Crystal record: Ta4WN4Cl4 (P3m1)

This crystal was derived from Ta4MoN4Cl4 (P3m1; itself made from Ta4MoS8 by substitution) by replacing Mo by W.

rev-vdW-DF2: plane-wave DFT (VASP), gave the structure

Computing times, on virtual CPUs of a shared server
Method | k-points | One run
rev-vdW-DF2 (VASP) | 12×12×1 | 4.2 min on 16 CPUs
One run is the wall time to compute the 13-atom cell from scratch, at fixed geometry with those k-points, plus any analysis of its bands, orbitals and charges, which differs between methods.

A machine-learned potential finds that this structure, once disturbed, distorts and gains at least 28 meV per atom. The density of states is a broadened average over interpolated bands, and can be 20% or more from the value at the Fermi level itself.

The crystal is trigonal, P3m1 (No. 156), with a = 3.119 Å, c = 26.693 Å. Its sites are N 1b (1/3, 2/3, 0.9405), 1c (2/3, 1/3, 0.7299), 1c (2/3, 1/3, 0.1505), 1b (1/3, 2/3, 0.2536); Cl 1b (1/3, 2/3, 0.4306), 1c (2/3, 1/3, 0.6239), 1c (2/3, 1/3, 0.0451), 1b (1/3, 2/3, 0.8350); W 1a (0, 0, 0.4917); Ta 1a (0, 0, 0.2836), 1a (0, 0, 0.9052), 1a (0, 0, 0.6949), 1a (0, 0, 0.1155).

Property | rev-vdW-DF2
Formation energy (eV/atom) | −0.529
Volume per atom (Å³) | 17.29
Density of states within 0.4 eV of E_F (states/eV per atom) | 0.52

It has no band gap in rev-vdW-DF2.